Relaxed structures: InNbO4

Biaxial strain was applied to InNbO4 in the (010) plane. Positive strain is tensile. Indices refer to the conventional cell of the ordered crystal (Cmmm). On the tetragonal axes of the simpler crystal in which Nb and In aren't told apart, (010) is of the type {110}. The atoms and the rest of the lattice relaxed, so that the only stress is the imposed one.

InNbO4 (Cmmm), unstable to distortion according to a learned potential, relaxed in PBE (SIESTA):
{"group": "Cmmm", "cell": {"a": 6.843, "b": 7.081, "c": 3.174}, "sites": [["In", "2c", 0, 0.5, 0.5], ["Nb", "2a", 0, 0, 0], ["O", "4g", 0.2116, 0.5, 0], ["O", "4j", 0, 0.1795, 0.5]]}

InNbO4 (Cmmm), +1.2% biaxial strain in the (010) plane, relaxed in PBEsol (VASP):
{"group": "Cmmm", "cell": {"a": 6.844, "b": 6.932, "c": 3.173}, "sites": [["In", "2c", 0, 0.5, 0.5], ["Nb", "2a", 0, 0, 0], ["O", "4g", 0.2125, 0.5, 0], ["O", "4j", 0, 0.181, 0.5]]}

InNbO4 (Cmmm), +1.2% biaxial strain in the (010) plane, relaxed in PBE (SIESTA):
{"group": "Cmmm", "cell": {"a": 6.926, "b": 7.033, "c": 3.212}, "sites": [["In", "2c", 0, 0.5, 0.5], ["Nb", "2a", 0, 0, 0], ["O", "4g", 0.2129, 0.5, 0], ["O", "4j", 0, 0.1794, 0.5]]}

InNbO4 (Cmmm), +2.4% biaxial strain in the (010) plane, relaxed in PBEsol (VASP):
{"group": "Cmmm", "cell": {"a": 6.884, "b": 6.925, "c": 3.21}, "sites": [["In", "2c", 0, 0.5, 0.5], ["Nb", "2a", 0, 0, 0], ["O", "4h", 0.1809, 0, 0.5], ["O", "4i", 0, 0.286, 0]]}

InNbO4 (Cmmm), +2.4% biaxial strain in the (010) plane, relaxed in PBE (SIESTA):
{"group": "Cmmm", "cell": {"a": 6.985, "b": 7.008, "c": 3.25}, "sites": [["In", "2c", 0, 0.5, 0.5], ["Nb", "2a", 0, 0, 0], ["O", "4h", 0.1793, 0, 0.5], ["O", "4i", 0, 0.2854, 0]]}

InNbO4 (Cmmm), +3.6% biaxial strain in the (010) plane, relaxed in PBEsol (VASP):
{"group": "Cmmm", "cell": {"a": 6.836, "b": 7.006, "c": 3.248}, "sites": [["In", "2c", 0, 0.5, 0.5], ["Nb", "2a", 0, 0, 0], ["O", "4h", 0.1809, 0, 0.5], ["O", "4i", 0, 0.2842, 0]]}

InNbO4 (Cmmm), +3.6% biaxial strain in the (010) plane, relaxed in PBE (SIESTA):
{"group": "Cmmm", "cell": {"a": 6.937, "b": 7.09, "c": 3.288}, "sites": [["In", "2c", 0, 0.5, 0.5], ["Nb", "2a", 0, 0, 0], ["O", "4h", 0.1794, 0, 0.5], ["O", "4i", 0, 0.2836, 0]]}

InNbO4 (Cmmm), +3.6% biaxial strain in the (010) plane, other dimensions held, relaxed in PBEsol (VASP):
{"group": "Cmmm", "cell": {"a": 6.98, "b": 7.006, "c": 3.248}, "sites": [["In", "2c", 0, 0.5, 0.5], ["Nb", "2a", 0, 0, 0], ["O", "4h", 0.1788, 0, 0.5], ["O", "4i", 0, 0.2854, 0]]}

InNbO4 (Cmmm), +3.6% biaxial strain in the (010) plane, other dimensions held, relaxed in PBE (SIESTA):
{"group": "Cmmm", "cell": {"a": 7.082, "b": 7.09, "c": 3.288}, "sites": [["In", "2c", 0, 0.5, 0.5], ["Nb", "2a", 0, 0, 0], ["O", "4h", 0.1771, 0, 0.5], ["O", "4i", 0, 0.2849, 0]]}
